Crystal record: In4AuSb5 (R-3m)

In4AuSb5 was built from In4GaSb5 (R-3m; itself made from InSb by substitution) by replacing Ga by Au.

Method
Our DFT code relaxed the cell in r2SCAN, with our DFT code's soft PAW datasets, plane waves to 500 eV, Gaussian smearing of 0.1 eV. A copy was also relaxed with PBEsol (our DFT code) and the machine-learned potential PET-MAD-S 1.6.

Computing times, on virtual CPUs of a shared AMD EPYC server
Method | k-points | One run
r2SCAN (our DFT code) | 8×8×8 | 2.6 min on 1 CPU
r2SCAN (VASP) | 8×8×8 | not given
PBEsol (our DFT code) | 8×8×8 | 81 s on 1 CPU
TASK (VASP) | 8×8×8 | not given
r2SCAN+rVV10+SOC (our DFT code) | 8×8×8 | 62 s on 6 CPUs
HSE06 (our DFT code) | 8×8×8 | 47 s on 16 CPUs
PET-MAD-S 1.6 | n/a | under 1 s on 1 CPU
One run is the wall time to compute the 10-atom cell from scratch, at fixed geometry with those k-points, plus any analysis of its bands, orbitals and charges, which differs between methods.

The density of states is a broadened average over interpolated bands, and can be 20% or more from the value at the Fermi level itself.

Structure
{"space_group": "R-3m (No. 166, hexagonal axes)", "abc_angstrom": [4.278, 4.278, 51.562], "angles": [90, 90, 120], "sites": [["Au", "3b", 0, 0, 0.5], ["In", "6c", 0, 0, 0.1013], ["In", "6c", 0, 0, 0.2992], ["Sb", "6c", 0, 0, 0.1932], ["Sb", "6c", 0, 0, 0.4021], ["Sb", "3a", 0, 0, 0]]}

Properties
Property | Method and value
Formation energy (eV/atom) | r2SCAN gives −0.047, PBEsol gives −0.014, PET-MAD-S 1.6 gives −0.033
Volume per atom (Å³) | r2SCAN gives 27.24, PBEsol gives 26.54, PET-MAD-S 1.6 gives 27.26
Bulk modulus (GPa) | PET-MAD-S 1.6 gives 49
Density of states at E_F (states/eV per atom) | r2SCAN gives 0.50, PBEsol gives 0.53

It has no band gap in r2SCAN. It has none in HSE06 either. With 11×11×11 k-points in place of 8×8×8, r2SCAN gives a density of states at E_F of 0.40 states/eV per atom.

Stability
At 0 K, PET-MAD-S 1.6 finds no imaginary vibration in a supercell of 40 atoms.